Relaxed structures: Y4AuZn

In Y4AuZn, every Au atom was replaced by Mg, Pd or In. Each began in the structure of Y4AuZn, and the atoms and the lattice relaxed within its symmetry.

Y4AuZn (P4/mmm), relaxed in WC (SIESTA):
{"group": "P4/mmm", "cell": {"a": 3.509, "c": 12.171}, "sites": [["Au", "1a", 0, 0, 0], ["Y", "2g", 0, 0, 0.3584], ["Y", "2h", 0.5, 0.5, 0.1453], ["Zn", "1d", 0.5, 0.5, 0.5]]}

Y4MgZn (P4/mmm), relaxed in PBEsol (our DFT code):
{"group": "P4/mmm", "cell": {"a": 3.553, "c": 12.659}, "sites": [["Mg", "1a", 0, 0, 0], ["Y", "2g", 0, 0, 0.3639], ["Y", "2h", 0.5, 0.5, 0.1671], ["Zn", "1d", 0.5, 0.5, 0.5]]}

Y4MgZn (P4/mmm), relaxed in LDA (VASP):
{"group": "P4/mmm", "cell": {"a": 3.495, "c": 12.513}, "sites": [["Mg", "1a", 0, 0, 0], ["Y", "2g", 0, 0, 0.3632], ["Y", "2h", 0.5, 0.5, 0.1679], ["Zn", "1d", 0.5, 0.5, 0.5]]}

Y4MgZn (P4/mmm), relaxed in OFR2 (VASP):
{"group": "P4/mmm", "cell": {"a": 3.598, "c": 12.577}, "sites": [["Mg", "1a", 0, 0, 0], ["Y", "2g", 0, 0, 0.3644], ["Y", "2h", 0.5, 0.5, 0.1611], ["Zn", "1d", 0.5, 0.5, 0.5]]}

Y4MgZn (P4/mmm), relaxed in HSE06 (our DFT code):
{"group": "P4/mmm", "cell": {"a": 3.664, "c": 12.653}, "sites": [["Mg", "1a", 0, 0, 0], ["Y", "2g", 0, 0, 0.3639], ["Y", "2h", 0.5, 0.5, 0.1524], ["Zn", "1d", 0.5, 0.5, 0.5]]}

Y4PdZn (P4/mmm), relaxed in PBEsol (our DFT code):
{"group": "P4/mmm", "cell": {"a": 3.518, "c": 12.08}, "sites": [["Pd", "1a", 0, 0, 0], ["Y", "2g", 0, 0, 0.3563], ["Y", "2h", 0.5, 0.5, 0.1367], ["Zn", "1d", 0.5, 0.5, 0.5]]}

Y4PdZn (P4/mmm), relaxed in LDA (VASP):
{"group": "P4/mmm", "cell": {"a": 3.478, "c": 11.87}, "sites": [["Pd", "1a", 0, 0, 0], ["Y", "2g", 0, 0, 0.3554], ["Y", "2h", 0.5, 0.5, 0.1375], ["Zn", "1d", 0.5, 0.5, 0.5]]}

Y4PdZn (P4/mmm), relaxed in OFR2 (VASP):
{"group": "P4/mmm", "cell": {"a": 3.527, "c": 12.24}, "sites": [["Pd", "1a", 0, 0, 0], ["Y", "2g", 0, 0, 0.3585], ["Y", "2h", 0.5, 0.5, 0.1356], ["Zn", "1d", 0.5, 0.5, 0.5]]}

Y4PdZn (P4/mmm), relaxed in HSE06 (our DFT code):
{"group": "P4/mmm", "cell": {"a": 3.573, "c": 12.463}, "sites": [["Pd", "1a", 0, 0, 0], ["Y", "2g", 0, 0, 0.3607], ["Y", "2h", 0.5, 0.5, 0.1336], ["Zn", "1d", 0.5, 0.5, 0.5]]}

Y4InZn (P4/mmm), relaxed in PBEsol (our DFT code):
{"group": "P4/mmm", "cell": {"a": 3.52, "c": 12.788}, "sites": [["In", "1a", 0, 0, 0], ["Y", "2g", 0, 0, 0.3635], ["Y", "2h", 0.5, 0.5, 0.1627], ["Zn", "1d", 0.5, 0.5, 0.5]]}

Y4InZn (P4/mmm), relaxed in LDA (VASP):
{"group": "P4/mmm", "cell": {"a": 3.464, "c": 12.676}, "sites": [["In", "1a", 0, 0, 0], ["Y", "2g", 0, 0, 0.3632], ["Y", "2h", 0.5, 0.5, 0.1638], ["Zn", "1d", 0.5, 0.5, 0.5]]}

Y4InZn (P4/mmm), relaxed in OFR2 (VASP):
{"group": "P4/mmm", "cell": {"a": 3.54, "c": 12.86}, "sites": [["In", "1a", 0, 0, 0], ["Y", "2g", 0, 0, 0.365], ["Y", "2h", 0.5, 0.5, 0.1605], ["Zn", "1d", 0.5, 0.5, 0.5]]}

Y4InZn (P4/mmm), relaxed in HSE06 (our DFT code):
{"group": "P4/mmm", "cell": {"a": 3.593, "c": 13.033}, "sites": [["In", "1a", 0, 0, 0], ["Y", "2g", 0, 0, 0.3659], ["Y", "2h", 0.5, 0.5, 0.1574], ["Zn", "1d", 0.5, 0.5, 0.5]]}

Y4InZn (P4/mmm), relaxed in WC (SIESTA):
{"group": "P4/mmm", "cell": {"a": 3.517, "c": 12.719}, "sites": [["In", "1a", 0, 0, 0], ["Y", "2g", 0, 0, 0.3633], ["Y", "2h", 0.5, 0.5, 0.1643], ["Zn", "1d", 0.5, 0.5, 0.5]]}

Y4InZn (P4/mmm), held on the lattice of Y4AuZn, relaxed in r2SCAN (our DFT code):
{"group": "P4/mmm", "cell": {"a": 3.571, "c": 12.647}, "sites": [["In", "1a", 0, 0, 0], ["Y", "2g", 0, 0, 0.3652], ["Y", "2h", 0.5, 0.5, 0.1599], ["Zn", "1d", 0.5, 0.5, 0.5]]}

Y4InZn (P4/mmm), held on the lattice of Y4AuZn, relaxed in PBEsol (our DFT code):
{"group": "P4/mmm", "cell": {"a": 3.527, "c": 12.283}, "sites": [["In", "1a", 0, 0, 0], ["Y", "2g", 0, 0, 0.3627], ["Y", "2h", 0.5, 0.5, 0.163], ["Zn", "1d", 0.5, 0.5, 0.5]]}

Y4InZn (P4/mmm), held on the lattice of Y4AuZn, relaxed in LDA (VASP):
{"group": "P4/mmm", "cell": {"a": 3.485, "c": 12.082}, "sites": [["In", "1a", 0, 0, 0], ["Y", "2g", 0, 0, 0.3625], ["Y", "2h", 0.5, 0.5, 0.164], ["Zn", "1d", 0.5, 0.5, 0.5]]}

Y4InZn (P4/mmm), held on the lattice of Y4AuZn, relaxed in OFR2 (VASP):
{"group": "P4/mmm", "cell": {"a": 3.537, "c": 12.449}, "sites": [["In", "1a", 0, 0, 0], ["Y", "2g", 0, 0, 0.364], ["Y", "2h", 0.5, 0.5, 0.161], ["Zn", "1d", 0.5, 0.5, 0.5]]}

Y4InZn (P4/mmm), held on the lattice of Y4AuZn, relaxed in HSE06 (our DFT code):
{"group": "P4/mmm", "cell": {"a": 3.591, "c": 12.695}, "sites": [["In", "1a", 0, 0, 0], ["Y", "2g", 0, 0, 0.3648], ["Y", "2h", 0.5, 0.5, 0.1579], ["Zn", "1d", 0.5, 0.5, 0.5]]}
